Magnetic moments of GdRe6Sn6 (P6/mmm)

The starting structure is that of YMn6Sn6 (P6/mmm), with Y replaced by Gd, and Mn replaced by Re.

Method
VASP relaxed the atoms and the lattice in PBE+U, with PBE PAW potentials (Sn_d, Gd, Re), a 520 eV cutoff, Gaussian smearing of 0.1 eV, U = 6 eV on Gd f and 6×6×3 k-points along the computed cell's own vectors. The spins are collinear and spin–orbit coupling is left out, so no moment has an orbital part. An atom's moment is the part within a sphere round it, so the atoms' moments needn't add up to the cell's. In a test, a search of spin orders like the one below ended with antiparallel spins for three in four known antiferromagnets, and with parallel ones for seven in eight ferromagnets.

Computing times, on virtual CPUs of a shared Intel Xeon server
Method | k-points | Work | Runs | Total CPU time
PBE+U (VASP) | 6×6×3 | 1 cell of 13 atoms, relaxed | 7 | 18 h
A total includes any relaxation, mostly from another method's geometry, and further runs for band edges, spin states, other properties or references, whose cells and meshes can differ.

The PBE+U formation energy is against the pure elements, each relaxed by the same method, and has no fitted corrections. In a test on known compounds, such values lay typically 0.05 eV per atom from measured enthalpies, and over 0.18 in one case of ten.

Results
Net spin moment of the 13-atom cell: PBE+U gives 7.00 μB
Formation energy: PBE+U gives 0.244 eV/atom
Volume: PBE+U gives 19.21 Å³ per atom

In PBE+U the state given has parallel spins, and no gap or one of under 0.1 eV. Its spins started with sizes of 7 μB on Gd. The crystal was first relaxed from a start with parallel spins, and two other patterns of signs were then tried at that geometry. The first state is the one given. The nearest other had antiparallel spins that cancel, and lay within 1 meV per atom of Gd of it, above or below. So small a difference leaves the true order open. The relaxation kept the symmetry of the atoms and their starting spins. Any distortions of under 0.02 Å were then averaged out.

As the formation energy is positive, the crystal is unstable against its elements in this method.

Structure
The crystal is hexagonal, P6/mmm (No. 191), with a = 5.539 Å, c = 9.400 Å. These and the sites are of the conventional cell, and the computed one has 13 atoms.

Element | Site | Position | Spin moment in PBE+U (μB)
Sn | 2d | 1/3, 2/3, 1/2 | 0.00
Sn | 2c | 1/3, 2/3, 0 | 0.00
Sn | 2e | 0, 0, 0.3439 | 0.00
Gd | 1a | 0, 0, 0 | 6.92
Re | 6i | 0, 1/2, 0.2472 | −0.03